Orthorhombic TiMoAuAl5 from first principles

TiMoAuAl5 was derived from NbMoAgAl5 (Pmm2; itself made from NbMoAl6 by substitution) by replacing Ag by Au, then replacing Nb by Ti.

How was it computed?
The geometry is from r2SCAN (our DFT code, 500 eV cutoff) under symmetry constraints. Values from the hybrid HSE06 (our DFT code), PBEsol (our DFT code) and the machine-learned potential PET-MAD-S 1.6 follow a separate relaxation.

Computing times, on virtual CPUs of a shared AMD EPYC server
Method | k-points | One run
r2SCAN (our DFT code) | 9×10×4 | 62 s on 1 CPU
PBEsol (our DFT code) | 9×10×4 | 54 s on 1 CPU
r2SCAN-L (VASP) | 9×10×4 | not given
HSE06 (our DFT code) | 7×8×3 | 79 s on 2 CPUs
PET-MAD-S 1.6 | n/a | under 1 s on 1 CPU
One run is the wall time to compute the 8-atom cell from scratch, at fixed geometry with those k-points, plus any analysis of its bands, orbitals and charges, which differs between methods.

HSE06 tends to make a metal's bands too wide and its moments too large, so a GGA is often nearer to measurement. The density of states is a broadened average over interpolated bands, and can be 20% or more from the value at the Fermi level itself.

Where are the atoms?
The crystal is orthorhombic (Pmm2). Its primitive cell in extended XYZ format, in Å:
8
Lattice="3.8451 0 0 0 3.6956 0 0 0 8.6818" pbc="T T T"
Al 1.923 1.848 0.085
Al 0 0 4.255
Al 0 1.848 2.123
Al 1.923 0 6.53
Al 0 1.848 6.539
Ti 1.923 1.848 4.425
Mo 0 0 8.581
Au 1.923 0 2.189

What is known of its stability?
At 0 K, PBEsol finds no imaginary vibration at the zone centre.

What does the calculation predict?
Property | r2SCAN | HSE06 | PBEsol | PET-MAD-S 1.6
Formation energy (eV/atom) | −0.388 | −0.387 | −0.372 | −0.390
Volume per atom (Å³) | 15.42 | 15.40 | 15.30 | 15.37
Bulk modulus (GPa) | 139 | 138 | 137 | 127
Density of states at E_F (states/eV per atom) | 0.46 | 0.33 | 0.49 | n/a
Shear modulus (GPa) | 80 | 81 | 78 | 84
Debye temperature from elasticity (K) | 470 | 473 | 463 | 479
Highest phonon at Γ (cm⁻¹) | n/a | 384 | 374 | 379

It has no band gap in r2SCAN, and the states at the Fermi level are mainly Ti d, Al p and Mo d. It has none in HSE06 either.